LiMn2BiO4 (P4/nmm)

The starting structure is that of LiCu2BiO4 (P4/nmm), with Cu replaced by Mn.

VASP relaxed the atoms and the lattice in PBE+U, with PBE PAW potentials (Li_sv, O, Mn_pv, Bi), a 520 eV cutoff, Gaussian smearing of 0.05 eV, U = 3.9 eV on Mn d and 3×3×5 k-points along the computed cell's own vectors. r2SCAN was run once at that geometry, with no U, from the same starting spins. The spins are collinear and spin–orbit coupling is left out, so no moment has an orbital part. An atom's moment is the part within a sphere round it, so the atoms' moments needn't add up to the cell's. In a test, such moments on V to Ni lay typically 0.2 to 0.4 μB from measured ordered moments. In a test, a search of spin orders like the one below ended with antiparallel spins for three in four known antiferromagnets, and with parallel ones for seven in eight ferromagnets.

Computing times, on virtual CPUs of a shared server
Method | k-points | Work | Runs | Total CPU time
PBE+U (VASP) | 3×3×5 | 1 cell of 16 atoms, relaxed | 9 | 36 min
r2SCAN (VASP) | 3×3×5 | 1 cell of 16 atoms, fixed geometry | 1 | 8.7 min
A total includes any relaxation, mostly from another method's geometry, and further runs for band edges, spin states, other properties or references, whose cells and meshes can differ.

The PBE+U formation energy is against the pure elements, each relaxed by the same method but with no U on Mn. It includes the fitted corrections of Wang et al. (2021) that the Materials Project uses: −0.687 eV for each O and −1.668 eV for each Mn. In a test on known compounds, such values lay typically 0.05 eV per atom from measured enthalpies, and over 0.18 in one case of ten. It doesn't show whether the crystal is stable against other compounds.

The crystal is tetragonal (P4/nmm). Its 16-atom cell in POSCAR format:
LiMn2BiO4
1.0
7.1332 0 0
0 7.1332 0
0 0 4.6441
Li O Mn Bi
2 8 4 2
Direct
0 0 0.5
0.5 0.5 0.5
0.2266 0 0.7661
0 0.7734 0.2339
0.7734 0 0.7661
0.2734 0.5 0.2339
0 0.2266 0.2339
0.5 0.2734 0.7661
0.7266 0.5 0.2339
0.5 0.7266 0.7661
0.25 0.25 0
0.25 0.75 0
0.75 0.75 0
0.75 0.25 0
0 0.5 0.4534
0.5 0 0.5466

Spin moments in μB, in the same order of atoms:
PBE+U: 0.00 0.00 0.00 0.00 0.00 0.00 0.00 0.00 0.00 0.00 4.52 −4.52 4.52 −4.52 0.00 0.00
r2SCAN: 0.00 0.00 0.00 0.00 0.00 0.00 0.00 0.00 0.00 0.00 4.37 −4.37 4.37 −4.37 0.00 0.00

Property | Method and value
Net spin moment of the 16-atom cell | PBE+U gives 0.00 μB, r2SCAN gives 0.00 μB
Formation energy | PBE+U gives −1.798 eV/atom
Volume | PBE+U gives 14.77 Å³ per atom

In PBE+U the state given has antiparallel spins that cancel, and a gap at the computed k-points. Its spins started with sizes of 5 μB on Mn. The crystal was first relaxed from a start with parallel spins, and two other patterns of signs were then tried at that geometry. The lower lay 48 meV per atom of Mn below the first state, so it was relaxed in its turn and is the one given. The first had parallel spins, with a net moment of 19.99 μB for this cell. An order that wasn't tried may lie lower. The relaxation kept the symmetry of the atoms and their starting spins. Any distortions of under 0.02 Å were then averaged out.